Relaxed structures: C5H8Cl8Nb2O5

In C5H8Cl8Nb2O5, every Nb atom was replaced by V or Ta. Each began in the structure of C5H8Cl8Nb2O5, and the atoms and the lattice relaxed within its symmetry.

C5H8Cl8Nb2O5 (P21/c), relaxed in r2SCAN+D3(BJ):
{"group": "P2_1/c", "cell": {"a": 8.852, "b": 15.219, "c": 13.593, "beta": 104.23}, "sites": [["C", "4e", 0.1813, 0.7194, 0.8961], ["C", "4e", 0.2784, 0.6001, 0.8207], ["C", "4e", 0.3758, 0.5706, 0.7514], ["C", "4e", 0.3772, 0.621, 0.2668], ["C", "4e", 0.437, 0.0213, 0.2675], ["Cl", "4e", 0.0373, 0.6592, 0.5857], ["Cl", "4e", 0.0467, 0.0781, 0.1968], ["Cl", "4e", 0.0487, 0.5844, 0.0776], ["Cl", "4e", 0.1885, 0.1175, 0.7567], ["Cl", "4e", 0.2694, 0.2199, 0.09], ["Cl", "4e", 0.2816, 0.0191, 0.9862], ["Cl", "4e", 0.3477, 0.0681, 0.5268], ["Cl", "4e", 0.4986, 0.1909, 0.933], ["H", "4e", 0.0603, 0.7035, 0.8613], ["H", "4e", 0.2008, 0.7104, 0.3985], ["H", "4e", 0.2177, 0.691, 0.9714], ["H", "4e", 0.2621, 0.6099, 0.2786], ["H", "4e", 0.3003, 0.5727, 0.674], ["H", "4e", 0.3713, 0.6506, 0.1932], ["H", "4e", 0.4491, 0.6604, 0.3271], ["H", "4e", 0.471, 0.6161, 0.7524], ["Nb", "4e", 0.1754, 0.0948, 0.3679], ["Nb", "4e", 0.2339, 0.1616, 0.9263], ["O", "4e", 0.1972, 0.2112, 0.3736], ["O", "4e", 0.2002, 0.5508, 0.8604], ["O", "4e", 0.2797, 0.6848, 0.8333], ["O", "4e", 0.3819, 0.0806, 0.3104], ["O", "4e", 0.4453, 0.5337, 0.2712]]}

C5H8Cl8Nb2O5 (P21/c), relaxed in rVV10:
{"group": "P2_1/c", "cell": {"a": 8.787, "b": 15.306, "c": 13.517, "beta": 104.14}, "sites": [["C", "4e", 0.18, 0.7201, 0.8958], ["C", "4e", 0.2788, 0.5996, 0.8197], ["C", "4e", 0.3729, 0.6241, 0.2672], ["C", "4e", 0.3767, 0.5693, 0.7492], ["C", "4e", 0.4391, 0.0226, 0.2663], ["Cl", "4e", 0.0408, 0.0782, 0.1941], ["Cl", "4e", 0.0422, 0.6576, 0.5825], ["Cl", "4e", 0.055, 0.5843, 0.0757], ["Cl", "4e", 0.1858, 0.116, 0.755], ["Cl", "4e", 0.2707, 0.2196, 0.0937], ["Cl", "4e", 0.2831, 0.0172, 0.9878], ["Cl", "4e", 0.3484, 0.0693, 0.5289], ["Cl", "4e", 0.498, 0.6912, 0.5669], ["H", "4e", 0.0575, 0.7035, 0.861], ["H", "4e", 0.1991, 0.7096, 0.3972], ["H", "4e", 0.2178, 0.6924, 0.9724], ["H", "4e", 0.2564, 0.6138, 0.2801], ["H", "4e", 0.2992, 0.5708, 0.6711], ["H", "4e", 0.3667, 0.6528, 0.1922], ["H", "4e", 0.4475, 0.6636, 0.3274], ["H", "4e", 0.4728, 0.6149, 0.7492], ["Nb", "4e", 0.172, 0.0952, 0.3678], ["Nb", "4e", 0.2333, 0.1605, 0.9273], ["O", "4e", 0.1934, 0.2123, 0.3734], ["O", "4e", 0.1989, 0.5506, 0.8606], ["O", "4e", 0.2804, 0.6849, 0.8319], ["O", "4e", 0.3824, 0.0823, 0.3094], ["O", "4e", 0.4404, 0.5356, 0.2725]]}

C5H8Cl8Nb2O5 (P21/c), relaxed in r2SCAN+D3(BJ)-ATM:
{"group": "P2_1/c", "cell": {"a": 8.881, "b": 15.252, "c": 13.649, "beta": 104.24}, "sites": [["C", "4e", 0.1818, 0.7189, 0.896], ["C", "4e", 0.2779, 0.5998, 0.8207], ["C", "4e", 0.3746, 0.5703, 0.7514], ["C", "4e", 0.3778, 0.6204, 0.2661], ["C", "4e", 0.4363, 0.0212, 0.2677], ["Cl", "4e", 0.0364, 0.6598, 0.5861], ["Cl", "4e", 0.0473, 0.5844, 0.0776], ["Cl", "4e", 0.0477, 0.0785, 0.1977], ["Cl", "4e", 0.1887, 0.118, 0.7572], ["Cl", "4e", 0.2698, 0.2198, 0.0894], ["Cl", "4e", 0.2804, 0.0195, 0.9858], ["Cl", "4e", 0.3478, 0.0679, 0.5264], ["Cl", "4e", 0.4981, 0.1903, 0.9329], ["H", "4e", 0.0611, 0.7029, 0.8617], ["H", "4e", 0.2012, 0.711, 0.3983], ["H", "4e", 0.2186, 0.6906, 0.9711], ["H", "4e", 0.2634, 0.6091, 0.2784], ["H", "4e", 0.2988, 0.5721, 0.6744], ["H", "4e", 0.371, 0.6496, 0.1926], ["H", "4e", 0.4496, 0.6601, 0.3258], ["H", "4e", 0.4691, 0.6159, 0.752], ["Nb", "4e", 0.1761, 0.095, 0.3682], ["Nb", "4e", 0.234, 0.1618, 0.9262], ["O", "4e", 0.1983, 0.211, 0.3741], ["O", "4e", 0.2004, 0.5505, 0.8604], ["O", "4e", 0.2793, 0.6843, 0.8332], ["O", "4e", 0.3819, 0.0805, 0.3107], ["O", "4e", 0.4463, 0.5334, 0.2709]]}

C5H8Cl8V2O5 (P21/c), relaxed in r2SCAN+D3(BJ):
{"group": "P2_1/c", "cell": {"a": 8.729, "b": 14.66, "c": 13.531, "beta": 104.17}, "sites": [["C", "4e", 0.1837, 0.7218, 0.9059], ["C", "4e", 0.2731, 0.5974, 0.8265], ["C", "4e", 0.3666, 0.5666, 0.7537], ["C", "4e", 0.3696, 0.6275, 0.2564], ["C", "4e", 0.4357, 0.0269, 0.2738], ["Cl", "4e", 0.0301, 0.6603, 0.5881], ["Cl", "4e", 0.0318, 0.5872, 0.074], ["Cl", "4e", 0.0581, 0.0848, 0.2092], ["Cl", "4e", 0.1875, 0.1239, 0.7618], ["Cl", "4e", 0.2659, 0.212, 0.0822], ["Cl", "4e", 0.2679, 0.0138, 0.9762], ["Cl", "4e", 0.3505, 0.0748, 0.5271], ["Cl", "4e", 0.4872, 0.1845, 0.9332], ["H", "4e", 0.0598, 0.7044, 0.8769], ["H", "4e", 0.2012, 0.7051, 0.4063], ["H", "4e", 0.2291, 0.6932, 0.9813], ["H", "4e", 0.2555, 0.6157, 0.2723], ["H", "4e", 0.2842, 0.5641, 0.678], ["H", "4e", 0.3568, 0.6542, 0.1799], ["H", "4e", 0.4429, 0.6725, 0.3124], ["H", "4e", 0.4584, 0.6154, 0.749], ["O", "4e", 0.1989, 0.5469, 0.8699], ["O", "4e", 0.2004, 0.2109, 0.3804], ["O", "4e", 0.2748, 0.686, 0.8378], ["O", "4e", 0.3853, 0.0886, 0.3191], ["O", "4e", 0.4435, 0.5382, 0.265], ["V", "4e", 0.1833, 0.1013, 0.3747], ["V", "4e", 0.2328, 0.1546, 0.927]]}

C5H8Cl8V2O5 (P21/c), relaxed in rVV10:
{"group": "P2_1/c", "cell": {"a": 8.683, "b": 14.722, "c": 13.422, "beta": 104.15}, "sites": [["C", "4e", 0.1813, 0.7237, 0.9061], ["C", "4e", 0.2742, 0.5986, 0.8257], ["C", "4e", 0.3684, 0.63, 0.2608], ["C", "4e", 0.3705, 0.5675, 0.7528], ["C", "4e", 0.4379, 0.0268, 0.2722], ["Cl", "4e", 0.035, 0.6572, 0.585], ["Cl", "4e", 0.042, 0.5843, 0.0765], ["Cl", "4e", 0.0523, 0.0831, 0.2029], ["Cl", "4e", 0.1843, 0.1212, 0.7598], ["Cl", "4e", 0.2659, 0.2141, 0.0858], ["Cl", "4e", 0.2754, 0.0136, 0.9801], ["Cl", "4e", 0.3471, 0.0747, 0.5276], ["Cl", "4e", 0.4897, 0.1883, 0.9321], ["H", "4e", 0.0561, 0.7072, 0.874], ["H", "4e", 0.201, 0.7032, 0.4079], ["H", "4e", 0.2235, 0.6939, 0.9825], ["H", "4e", 0.2509, 0.6189, 0.2744], ["H", "4e", 0.2887, 0.5664, 0.6754], ["H", "4e", 0.3605, 0.6595, 0.185], ["H", "4e", 0.4432, 0.672, 0.3208], ["H", "4e", 0.4649, 0.616, 0.7497], ["O", "4e", 0.1929, 0.2114, 0.3782], ["O", "4e", 0.1958, 0.5481, 0.8682], ["O", "4e", 0.2771, 0.6878, 0.8382], ["O", "4e", 0.384, 0.0893, 0.3164], ["O", "4e", 0.4387, 0.5387, 0.2668], ["V", "4e", 0.177, 0.1004, 0.3719], ["V", "4e", 0.2325, 0.155, 0.9278]]}

C5H8Cl8V2O5 (P21/c), relaxed in r2SCAN+D3(BJ)-ATM:
{"group": "P2_1/c", "cell": {"a": 8.764, "b": 14.682, "c": 13.588, "beta": 104.2}, "sites": [["C", "4e", 0.184, 0.7214, 0.9053], ["C", "4e", 0.2726, 0.5969, 0.8263], ["C", "4e", 0.3655, 0.566, 0.7537], ["C", "4e", 0.3704, 0.6273, 0.2554], ["C", "4e", 0.4347, 0.0272, 0.2741], ["Cl", "4e", 0.0289, 0.6602, 0.588], ["Cl", "4e", 0.0303, 0.5876, 0.0737], ["Cl", "4e", 0.0586, 0.0856, 0.21], ["Cl", "4e", 0.1873, 0.1241, 0.7621], ["Cl", "4e", 0.2668, 0.2115, 0.0817], ["Cl", "4e", 0.2674, 0.0137, 0.9756], ["Cl", "4e", 0.3508, 0.0749, 0.5265], ["Cl", "4e", 0.4863, 0.184, 0.9327], ["H", "4e", 0.0604, 0.7043, 0.8765], ["H", "4e", 0.2019, 0.7057, 0.4058], ["H", "4e", 0.229, 0.6926, 0.9805], ["H", "4e", 0.2563, 0.6152, 0.2707], ["H", "4e", 0.2832, 0.5633, 0.6784], ["H", "4e", 0.3583, 0.654, 0.1793], ["H", "4e", 0.4425, 0.6723, 0.3115], ["H", "4e", 0.4567, 0.6149, 0.7489], ["O", "4e", 0.1989, 0.5465, 0.8697], ["O", "4e", 0.2009, 0.2111, 0.3808], ["O", "4e", 0.2743, 0.6854, 0.8374], ["O", "4e", 0.3848, 0.0888, 0.3193], ["O", "4e", 0.4446, 0.5383, 0.2644], ["V", "4e", 0.1838, 0.1017, 0.375], ["V", "4e", 0.2329, 0.1544, 0.9269]]}

C5H8Cl8Ta2O5 (P21/c), relaxed in r2SCAN+D3(BJ):
{"group": "P2_1/c", "cell": {"a": 8.804, "b": 15.308, "c": 13.581, "beta": 104.36}, "sites": [["C", "4e", 0.1832, 0.7157, 0.8954], ["C", "4e", 0.2802, 0.5975, 0.819], ["C", "4e", 0.3766, 0.6246, 0.2662], ["C", "4e", 0.3776, 0.5677, 0.7497], ["C", "4e", 0.4386, 0.0235, 0.2667], ["Cl", "4e", 0.0405, 0.6614, 0.5871], ["Cl", "4e", 0.0448, 0.08, 0.1968], ["Cl", "4e", 0.0463, 0.5839, 0.0776], ["Cl", "4e", 0.1891, 0.1169, 0.7577], ["Cl", "4e", 0.2682, 0.2218, 0.0904], ["Cl", "4e", 0.2771, 0.0233, 0.9879], ["Cl", "4e", 0.3488, 0.0679, 0.5265], ["Cl", "4e", 0.4993, 0.6893, 0.5651], ["H", "4e", 0.0614, 0.7, 0.8603], ["H", "4e", 0.2034, 0.7145, 0.3981], ["H", "4e", 0.2203, 0.6873, 0.9707], ["H", "4e", 0.2607, 0.6144, 0.2782], ["H", "4e", 0.3011, 0.5693, 0.6721], ["H", "4e", 0.3711, 0.6535, 0.1924], ["H", "4e", 0.4503, 0.6634, 0.3265], ["H", "4e", 0.4734, 0.6128, 0.7502], ["O", "4e", 0.1996, 0.2115, 0.3735], ["O", "4e", 0.2013, 0.5482, 0.8586], ["O", "4e", 0.2819, 0.6814, 0.8323], ["O", "4e", 0.3819, 0.082, 0.3103], ["O", "4e", 0.4432, 0.5372, 0.2711], ["Ta", "4e", 0.1774, 0.0942, 0.367], ["Ta", "4e", 0.2323, 0.1653, 0.9258]]}

C5H8Cl8Ta2O5 (P21/c), relaxed in rVV10:
{"group": "P2_1/c", "cell": {"a": 8.727, "b": 15.39, "c": 13.511, "beta": 104.14}, "sites": [["C", "4e", 0.181, 0.7165, 0.8948], ["C", "4e", 0.2816, 0.5973, 0.8182], ["C", "4e", 0.3733, 0.6286, 0.2675], ["C", "4e", 0.3816, 0.5669, 0.7487], ["C", "4e", 0.4416, 0.0249, 0.2656], ["Cl", "4e", 0.0379, 0.0798, 0.1931], ["Cl", "4e", 0.046, 0.6574, 0.5842], ["Cl", "4e", 0.0556, 0.5827, 0.0772], ["Cl", "4e", 0.1877, 0.1155, 0.7556], ["Cl", "4e", 0.2675, 0.2217, 0.0934], ["Cl", "4e", 0.282, 0.0214, 0.9893], ["Cl", "4e", 0.3476, 0.069, 0.5275], ["Cl", "4e", 0.496, 0.6912, 0.5656], ["H", "4e", 0.058, 0.7, 0.859], ["H", "4e", 0.2008, 0.7136, 0.3968], ["H", "4e", 0.2182, 0.6886, 0.9713], ["H", "4e", 0.2551, 0.6197, 0.2795], ["H", "4e", 0.3053, 0.5691, 0.67], ["H", "4e", 0.3697, 0.6576, 0.1931], ["H", "4e", 0.4497, 0.6663, 0.3288], ["H", "4e", 0.4798, 0.6116, 0.75], ["O", "4e", 0.1928, 0.2127, 0.3725], ["O", "4e", 0.1992, 0.5484, 0.8579], ["O", "4e", 0.2837, 0.6817, 0.8315], ["O", "4e", 0.3814, 0.0837, 0.3084], ["O", "4e", 0.437, 0.5395, 0.2721], ["Ta", "4e", 0.1721, 0.0944, 0.3659], ["Ta", "4e", 0.2314, 0.164, 0.9264]]}

C5H8Cl8Ta2O5 (P21/c), relaxed in r2SCAN+D3(BJ)-ATM:
{"group": "P2_1/c", "cell": {"a": 8.835, "b": 15.334, "c": 13.64, "beta": 104.36}, "sites": [["C", "4e", 0.1828, 0.7153, 0.8952], ["C", "4e", 0.2792, 0.5972, 0.819], ["C", "4e", 0.3761, 0.5676, 0.7498], ["C", "4e", 0.3774, 0.6238, 0.2658], ["C", "4e", 0.4375, 0.0234, 0.2668], ["Cl", "4e", 0.0391, 0.6617, 0.5875], ["Cl", "4e", 0.045, 0.5841, 0.0777], ["Cl", "4e", 0.0458, 0.0806, 0.1977], ["Cl", "4e", 0.1898, 0.1175, 0.7581], ["Cl", "4e", 0.2688, 0.2215, 0.0897], ["Cl", "4e", 0.2766, 0.0234, 0.9872], ["Cl", "4e", 0.3488, 0.0679, 0.526], ["Cl", "4e", 0.4996, 0.689, 0.5653], ["H", "4e", 0.0614, 0.6995, 0.8607], ["H", "4e", 0.2027, 0.715, 0.3977], ["H", "4e", 0.2204, 0.6871, 0.9703], ["H", "4e", 0.2623, 0.6132, 0.2782], ["H", "4e", 0.2997, 0.5691, 0.6727], ["H", "4e", 0.371, 0.6524, 0.1921], ["H", "4e", 0.4507, 0.6629, 0.3255], ["H", "4e", 0.4712, 0.6128, 0.7501], ["O", "4e", 0.2005, 0.2115, 0.374], ["O", "4e", 0.201, 0.5479, 0.8587], ["O", "4e", 0.2808, 0.6809, 0.8322], ["O", "4e", 0.3817, 0.0818, 0.3105], ["O", "4e", 0.4447, 0.5367, 0.271], ["Ta", "4e", 0.1781, 0.0944, 0.3673], ["Ta", "4e", 0.2328, 0.1654, 0.9256]]}

C5H8Cl8V2O5 (P21/c), held on the lattice of C5H8Cl8Nb2O5, relaxed in r2SCAN+D3(BJ):
{"group": "P2_1/c", "cell": {"a": 8.856, "b": 15.241, "c": 13.578, "beta": 104.29}, "sites": [["C", "4e", 0.1879, 0.7071, 0.8987], ["C", "4e", 0.2731, 0.5846, 0.8224], ["C", "4e", 0.3593, 0.5531, 0.7472], ["C", "4e", 0.3627, 0.6279, 0.2486], ["C", "4e", 0.4347, 0.0346, 0.2719], ["Cl", "4e", 0.0134, 0.5935, 0.0643], ["Cl", "4e", 0.0177, 0.6609, 0.5913], ["Cl", "4e", 0.0603, 0.0932, 0.2145], ["Cl", "4e", 0.201, 0.13, 0.7605], ["Cl", "4e", 0.2724, 0.0188, 0.9713], ["Cl", "4e", 0.2748, 0.2082, 0.0818], ["Cl", "4e", 0.3643, 0.0807, 0.5278], ["Cl", "4e", 0.4932, 0.1835, 0.9342], ["H", "4e", 0.0664, 0.6876, 0.8746], ["H", "4e", 0.2004, 0.7226, 0.3935], ["H", "4e", 0.2396, 0.6839, 0.9752], ["H", "4e", 0.2527, 0.6156, 0.2677], ["H", "4e", 0.2725, 0.5458, 0.6744], ["H", "4e", 0.3446, 0.6477, 0.1697], ["H", "4e", 0.4324, 0.6764, 0.2986], ["H", "4e", 0.4443, 0.6011, 0.7359], ["O", "4e", 0.2059, 0.5369, 0.8705], ["O", "4e", 0.2109, 0.2127, 0.3833], ["O", "4e", 0.2735, 0.6702, 0.8299], ["O", "4e", 0.3884, 0.0938, 0.319], ["O", "4e", 0.4434, 0.5441, 0.2644], ["V", "4e", 0.1932, 0.1075, 0.3785], ["V", "4e", 0.2411, 0.1551, 0.9262]]}

C5H8Cl8V2O5 (P21/c), held on the lattice of C5H8Cl8Nb2O5, relaxed in rVV10:
{"group": "P2_1/c", "cell": {"a": 8.783, "b": 15.314, "c": 13.516, "beta": 104.13}, "sites": [["C", "4e", 0.1864, 0.7114, 0.901], ["C", "4e", 0.2738, 0.5887, 0.8222], ["C", "4e", 0.3643, 0.5576, 0.7474], ["C", "4e", 0.3645, 0.6287, 0.2567], ["C", "4e", 0.4363, 0.0318, 0.2698], ["Cl", "4e", 0.0293, 0.6626, 0.5881], ["Cl", "4e", 0.0293, 0.5882, 0.0709], ["Cl", "4e", 0.0543, 0.0889, 0.2063], ["Cl", "4e", 0.1912, 0.127, 0.7597], ["Cl", "4e", 0.2697, 0.214, 0.0842], ["Cl", "4e", 0.2704, 0.021, 0.9772], ["Cl", "4e", 0.3559, 0.0783, 0.5266], ["Cl", "4e", 0.4908, 0.1871, 0.9323], ["H", "4e", 0.0629, 0.6929, 0.8739], ["H", "4e", 0.2015, 0.7181, 0.3975], ["H", "4e", 0.2349, 0.6867, 0.9782], ["H", "4e", 0.2518, 0.6175, 0.2752], ["H", "4e", 0.2788, 0.553, 0.6723], ["H", "4e", 0.3486, 0.6522, 0.1784], ["H", "4e", 0.4391, 0.6737, 0.3105], ["H", "4e", 0.4537, 0.605, 0.7391], ["O", "4e", 0.2002, 0.5408, 0.8678], ["O", "4e", 0.2003, 0.2108, 0.3794], ["O", "4e", 0.277, 0.6748, 0.8323], ["O", "4e", 0.3861, 0.0917, 0.3155], ["O", "4e", 0.4399, 0.5422, 0.2677], ["V", "4e", 0.1839, 0.1044, 0.3738], ["V", "4e", 0.2349, 0.1576, 0.9271]]}

C5H8Cl8V2O5 (P21/c), held on the lattice of C5H8Cl8Nb2O5, relaxed in r2SCAN+D3(BJ)-ATM:
{"group": "P2_1/c", "cell": {"a": 8.879, "b": 15.273, "c": 13.645, "beta": 104.25}, "sites": [["C", "4e", 0.1882, 0.7062, 0.8982], ["C", "4e", 0.2733, 0.584, 0.8225], ["C", "4e", 0.3595, 0.5525, 0.7476], ["C", "4e", 0.3629, 0.628, 0.2478], ["C", "4e", 0.4347, 0.0351, 0.2723], ["Cl", "4e", 0.0122, 0.5937, 0.0641], ["Cl", "4e", 0.0164, 0.6606, 0.5919], ["Cl", "4e", 0.0612, 0.0938, 0.2155], ["Cl", "4e", 0.2022, 0.1306, 0.7608], ["Cl", "4e", 0.2731, 0.0189, 0.9703], ["Cl", "4e", 0.2749, 0.2077, 0.0808], ["Cl", "4e", 0.3647, 0.081, 0.5271], ["Cl", "4e", 0.4931, 0.1836, 0.9339], ["H", "4e", 0.0668, 0.6872, 0.8739], ["H", "4e", 0.2014, 0.7236, 0.3933], ["H", "4e", 0.2392, 0.6828, 0.9743], ["H", "4e", 0.2529, 0.6157, 0.2665], ["H", "4e", 0.2732, 0.5452, 0.6751], ["H", "4e", 0.3453, 0.6479, 0.1693], ["H", "4e", 0.4321, 0.6765, 0.2977], ["H", "4e", 0.4444, 0.6004, 0.7365], ["O", "4e", 0.2064, 0.5363, 0.8704], ["O", "4e", 0.2115, 0.2128, 0.3836], ["O", "4e", 0.2736, 0.6694, 0.8297], ["O", "4e", 0.3884, 0.0941, 0.3191], ["O", "4e", 0.4435, 0.5445, 0.2636], ["V", "4e", 0.1938, 0.1078, 0.3787], ["V", "4e", 0.2417, 0.155, 0.9258]]}
